Relaxed structures: In3GaPAs3

Biaxial strain was applied to In3GaPAs3 in the (0001) plane. Positive strain is tensile. Indices refer to the conventional cell of the ordered crystal (P3m1). The atoms and the rest of the lattice relaxed, so that the only stress is the imposed one.

In3GaPAs3 (P3m1), relaxed in r2SCAN (VASP):
{"group": "P3m1", "cell": {"a": 4.195, "c": 13.836}, "sites": [["As", "1a", 0, 0, 0.4473], ["As", "1c", "2/3", "1/3", 0.1863], ["As", "1c", "2/3", "1/3", 0.6802], ["Ga", "1c", "2/3", "1/3", 0.5022], ["In", "1a", 0, 0, 0.2556], ["In", "1a", 0, 0, 0.7495], ["In", "1c", "2/3", "1/3", 0.9955], ["P", "1a", 0, 0, 0.9344]]}

In3GaPAs3 (P3m1), relaxed in PBEsol (VASP):
{"group": "P3m1", "cell": {"a": 4.183, "c": 13.794}, "sites": [["As", "1a", 0, 0, 0.4474], ["As", "1c", "2/3", "1/3", 0.1861], ["As", "1c", "2/3", "1/3", 0.6803], ["Ga", "1c", "2/3", "1/3", 0.5018], ["In", "1a", 0, 0, 0.2558], ["In", "1a", 0, 0, 0.7499], ["In", "1c", "2/3", "1/3", 0.9952], ["P", "1a", 0, 0, 0.9346]]}

In3GaPAs3 (P3m1), relaxed in LDA (GPAW):
{"group": "P3m1", "cell": {"a": 4.138, "c": 13.649}, "sites": [["As", "1a", 0, 0, 0.4467], ["As", "1c", "2/3", "1/3", 0.1861], ["As", "1c", "2/3", "1/3", 0.6808], ["Ga", "1c", "2/3", "1/3", 0.5016], ["In", "1a", 0, 0, 0.2554], ["In", "1a", 0, 0, 0.7501], ["In", "1c", "2/3", "1/3", 0.9955], ["P", "1a", 0, 0, 0.9348]]}

In3GaPAs3 (P3m1), relaxed in rMS-RPBEl (VASP):
{"group": "P3m1", "cell": {"a": 4.224, "c": 13.968}, "sites": [["As", "1a", 0, 0, 0.4472], ["As", "1c", "2/3", "1/3", 0.186], ["As", "1c", "2/3", "1/3", 0.6804], ["Ga", "1c", "2/3", "1/3", 0.5025], ["In", "1a", 0, 0, 0.2559], ["In", "1a", 0, 0, 0.7498], ["In", "1c", "2/3", "1/3", 0.9951], ["P", "1a", 0, 0, 0.9342]]}

In3GaPAs3 (P3m1), -1.5% biaxial strain in the (0001) plane, relaxed in r2SCAN (VASP):
{"group": "P3m1", "cell": {"a": 4.132, "c": 13.937}, "sites": [["As", "1a", 0, 0, 0.4468], ["As", "1c", "2/3", "1/3", 0.1854], ["As", "1c", "2/3", "1/3", 0.679], ["Ga", "1c", "2/3", "1/3", 0.5027], ["In", "1a", 0, 0, 0.2569], ["In", "1a", 0, 0, 0.7504], ["In", "1c", "2/3", "1/3", 0.9964], ["P", "1a", 0, 0, 0.9335]]}

In3GaPAs3 (P3m1), -1.5% biaxial strain in the (0001) plane, relaxed in PBEsol (VASP):
{"group": "P3m1", "cell": {"a": 4.121, "c": 13.905}, "sites": [["As", "1a", 0, 0, 0.4468], ["As", "1c", "2/3", "1/3", 0.1852], ["As", "1c", "2/3", "1/3", 0.679], ["Ga", "1c", "2/3", "1/3", 0.5024], ["In", "1a", 0, 0, 0.2571], ["In", "1a", 0, 0, 0.7508], ["In", "1c", "2/3", "1/3", 0.9962], ["P", "1a", 0, 0, 0.9336]]}

In3GaPAs3 (P3m1), -1.5% biaxial strain in the (0001) plane, relaxed in rMS-RPBEl (VASP):
{"group": "P3m1", "cell": {"a": 4.161, "c": 14.065}, "sites": [["As", "1a", 0, 0, 0.4464], ["As", "1c", "2/3", "1/3", 0.1858], ["As", "1c", "2/3", "1/3", 0.6787], ["Ga", "1c", "2/3", "1/3", 0.5013], ["In", "1a", 0, 0, 0.2571], ["In", "1a", 0, 0, 0.7507], ["In", "1c", "2/3", "1/3", 0.9969], ["P", "1a", 0, 0, 0.9339]]}

In3GaPAs3 (P3m1), -0.75% biaxial strain in the (0001) plane, relaxed in r2SCAN (VASP):
{"group": "P3m1", "cell": {"a": 4.164, "c": 13.886}, "sites": [["As", "1a", 0, 0, 0.4471], ["As", "1c", "2/3", "1/3", 0.1859], ["As", "1c", "2/3", "1/3", 0.6796], ["Ga", "1c", "2/3", "1/3", 0.5024], ["In", "1a", 0, 0, 0.2562], ["In", "1a", 0, 0, 0.7499], ["In", "1c", "2/3", "1/3", 0.9959], ["P", "1a", 0, 0, 0.9339]]}

In3GaPAs3 (P3m1), -0.75% biaxial strain in the (0001) plane, relaxed in PBEsol (VASP):
{"group": "P3m1", "cell": {"a": 4.152, "c": 13.849}, "sites": [["As", "1a", 0, 0, 0.4471], ["As", "1c", "2/3", "1/3", 0.1856], ["As", "1c", "2/3", "1/3", 0.6796], ["Ga", "1c", "2/3", "1/3", 0.5021], ["In", "1a", 0, 0, 0.2564], ["In", "1a", 0, 0, 0.7503], ["In", "1c", "2/3", "1/3", 0.9957], ["P", "1a", 0, 0, 0.9341]]}

In3GaPAs3 (P3m1), -0.75% biaxial strain in the (0001) plane, relaxed in rMS-RPBEl (VASP):
{"group": "P3m1", "cell": {"a": 4.192, "c": 14.015}, "sites": [["As", "1a", 0, 0, 0.4467], ["As", "1c", "2/3", "1/3", 0.1863], ["As", "1c", "2/3", "1/3", 0.6793], ["Ga", "1c", "2/3", "1/3", 0.5009], ["In", "1a", 0, 0, 0.2566], ["In", "1a", 0, 0, 0.7504], ["In", "1c", "2/3", "1/3", 0.9964], ["P", "1a", 0, 0, 0.9344]]}

In3GaPAs3 (P3m1), +0.75% biaxial strain in the (0001) plane, relaxed in r2SCAN (VASP):
{"group": "P3m1", "cell": {"a": 4.227, "c": 13.787}, "sites": [["As", "1a", 0, 0, 0.4476], ["As", "1c", "2/3", "1/3", 0.1867], ["As", "1c", "2/3", "1/3", 0.6809], ["Ga", "1c", "2/3", "1/3", 0.5021], ["In", "1a", 0, 0, 0.2549], ["In", "1a", 0, 0, 0.749], ["In", "1c", "2/3", "1/3", 0.995], ["P", "1a", 0, 0, 0.9348]]}

In3GaPAs3 (P3m1), +0.75% biaxial strain in the (0001) plane, relaxed in PBEsol (VASP):
{"group": "P3m1", "cell": {"a": 4.215, "c": 13.741}, "sites": [["As", "1a", 0, 0, 0.4477], ["As", "1c", "2/3", "1/3", 0.1866], ["As", "1c", "2/3", "1/3", 0.6809], ["Ga", "1c", "2/3", "1/3", 0.5016], ["In", "1a", 0, 0, 0.2551], ["In", "1a", 0, 0, 0.7494], ["In", "1c", "2/3", "1/3", 0.9947], ["P", "1a", 0, 0, 0.9351]]}

In3GaPAs3 (P3m1), +0.75% biaxial strain in the (0001) plane, relaxed in rMS-RPBEl (VASP):
{"group": "P3m1", "cell": {"a": 4.256, "c": 13.92}, "sites": [["As", "1a", 0, 0, 0.4473], ["As", "1c", "2/3", "1/3", 0.1862], ["As", "1c", "2/3", "1/3", 0.6812], ["Ga", "1c", "2/3", "1/3", 0.5026], ["In", "1a", 0, 0, 0.255], ["In", "1a", 0, 0, 0.7494], ["In", "1c", "2/3", "1/3", 0.9946], ["P", "1a", 0, 0, 0.9346]]}

In3GaPAs3 (P3m1), +1.5% biaxial strain in the (0001) plane, relaxed in r2SCAN (VASP):
{"group": "P3m1", "cell": {"a": 4.258, "c": 13.738}, "sites": [["As", "1a", 0, 0, 0.4478], ["As", "1c", "2/3", "1/3", 0.1871], ["As", "1c", "2/3", "1/3", 0.6814], ["Ga", "1c", "2/3", "1/3", 0.5019], ["In", "1a", 0, 0, 0.2543], ["In", "1a", 0, 0, 0.7486], ["In", "1c", "2/3", "1/3", 0.9946], ["P", "1a", 0, 0, 0.9353]]}

In3GaPAs3 (P3m1), +1.5% biaxial strain in the (0001) plane, relaxed in PBEsol (VASP):
{"group": "P3m1", "cell": {"a": 4.246, "c": 13.69}, "sites": [["As", "1a", 0, 0, 0.4479], ["As", "1c", "2/3", "1/3", 0.187], ["As", "1c", "2/3", "1/3", 0.6815], ["Ga", "1c", "2/3", "1/3", 0.5013], ["In", "1a", 0, 0, 0.2544], ["In", "1a", 0, 0, 0.749], ["In", "1c", "2/3", "1/3", 0.9942], ["P", "1a", 0, 0, 0.9355]]}

In3GaPAs3 (P3m1), +1.5% biaxial strain in the (0001) plane, relaxed in LDA (GPAW):
{"group": "P3m1", "cell": {"a": 4.201, "c": 13.542}, "sites": [["As", "1a", 0, 0, 0.4473], ["As", "1c", "2/3", "1/3", 0.1871], ["As", "1c", "2/3", "1/3", 0.6821], ["Ga", "1c", "2/3", "1/3", 0.501], ["In", "1a", 0, 0, 0.2541], ["In", "1a", 0, 0, 0.7491], ["In", "1c", "2/3", "1/3", 0.9945], ["P", "1a", 0, 0, 0.9358]]}

In3GaPAs3 (P3m1), +1.5% biaxial strain in the (0001) plane, relaxed in rMS-RPBEl (VASP):
{"group": "P3m1", "cell": {"a": 4.287, "c": 13.876}, "sites": [["As", "1a", 0, 0, 0.4474], ["As", "1c", "2/3", "1/3", 0.1866], ["As", "1c", "2/3", "1/3", 0.6818], ["Ga", "1c", "2/3", "1/3", 0.5025], ["In", "1a", 0, 0, 0.2542], ["In", "1a", 0, 0, 0.7492], ["In", "1c", "2/3", "1/3", 0.9942], ["P", "1a", 0, 0, 0.9351]]}

In3GaPAs3 (P3m1), +1.5% biaxial strain in the (0001) plane, other dimensions held, relaxed in r2SCAN (VASP):
{"group": "P3m1", "cell": {"a": 4.258, "c": 13.836}, "sites": [["As", "1a", 0, 0, 0.4475], ["As", "1c", "2/3", "1/3", 0.1869], ["As", "1c", "2/3", "1/3", 0.6812], ["Ga", "1c", "2/3", "1/3", 0.5022], ["In", "1a", 0, 0, 0.2546], ["In", "1a", 0, 0, 0.7489], ["In", "1c", "2/3", "1/3", 0.9948], ["P", "1a", 0, 0, 0.9349]]}

In3GaPAs3 (P3m1), +1.5% biaxial strain in the (0001) plane, other dimensions held, relaxed in PBEsol (VASP):
{"group": "P3m1", "cell": {"a": 4.246, "c": 13.794}, "sites": [["As", "1a", 0, 0, 0.4476], ["As", "1c", "2/3", "1/3", 0.1867], ["As", "1c", "2/3", "1/3", 0.6813], ["Ga", "1c", "2/3", "1/3", 0.5017], ["In", "1a", 0, 0, 0.2547], ["In", "1a", 0, 0, 0.7493], ["In", "1c", "2/3", "1/3", 0.9945], ["P", "1a", 0, 0, 0.9352]]}

In3GaPAs3 (P3m1), +1.5% biaxial strain in the (0001) plane, other dimensions held, relaxed in rMS-RPBEl (VASP):
{"group": "P3m1", "cell": {"a": 4.287, "c": 13.97}, "sites": [["As", "1a", 0, 0, 0.4472], ["As", "1c", "2/3", "1/3", 0.1866], ["As", "1c", "2/3", "1/3", 0.6814], ["Ga", "1c", "2/3", "1/3", 0.5021], ["In", "1a", 0, 0, 0.2547], ["In", "1a", 0, 0, 0.7495], ["In", "1c", "2/3", "1/3", 0.9946], ["P", "1a", 0, 0, 0.935]]}
